Relaxed structures: CoCuAl3

In CoCuAl3, every Co atom was replaced by Ni, Ir or Pt. Each began in the structure of CoCuAl3, and the atoms and the lattice relaxed within its symmetry.

IrCuAl3 (P3m1), relaxed in r2SCAN (our DFT code):
{"group": "P3m1", "cell": {"a": 4.182, "c": 5.032}, "sites": [["Al", "1a", 0, 0, 0.365], ["Al", "1b", "1/3", "2/3", 0.959], ["Al", "1c", "2/3", "1/3", 0.6531], ["Cu", "1c", "2/3", "1/3", 0.1602], ["Ir", "1a", 0, 0, 0.8627]]}

PtCuAl3 (P3m1), held on the lattice of CoCuAl3, relaxed in PBEsol (our DFT code):
{"group": "P3m1", "cell": {"a": 4.038, "c": 4.893}, "sites": [["Al", "1a", 0, 0, 0.3542], ["Al", "1b", "1/3", "2/3", 0.0042], ["Al", "1c", "2/3", "1/3", 0.639], ["Cu", "1c", "2/3", "1/3", 0.1557], ["Pt", "1a", 0, 0, 0.8469]]}

PtCuAl3 (P3m1), held on the lattice of CoCuAl3, relaxed in PBE (GPAW):
{"group": "P3m1", "cell": {"a": 4.087, "c": 4.947}, "sites": [["Al", "1a", 0, 0, 0.3542], ["Al", "1b", "1/3", "2/3", 0.0018], ["Al", "1c", "2/3", "1/3", 0.6399], ["Cu", "1c", "2/3", "1/3", 0.1581], ["Pt", "1a", 0, 0, 0.8459]]}

PtCuAl3 (P3m1), held on the lattice of CoCuAl3, relaxed in r2SCAN (our DFT code):
{"group": "P3m1", "cell": {"a": 4.043, "c": 4.896}, "sites": [["Al", "1a", 0, 0, 0.3535], ["Al", "1b", "1/3", "2/3", 0.0031], ["Al", "1c", "2/3", "1/3", 0.6403], ["Cu", "1c", "2/3", "1/3", 0.1575], ["Pt", "1a", 0, 0, 0.8456]]}
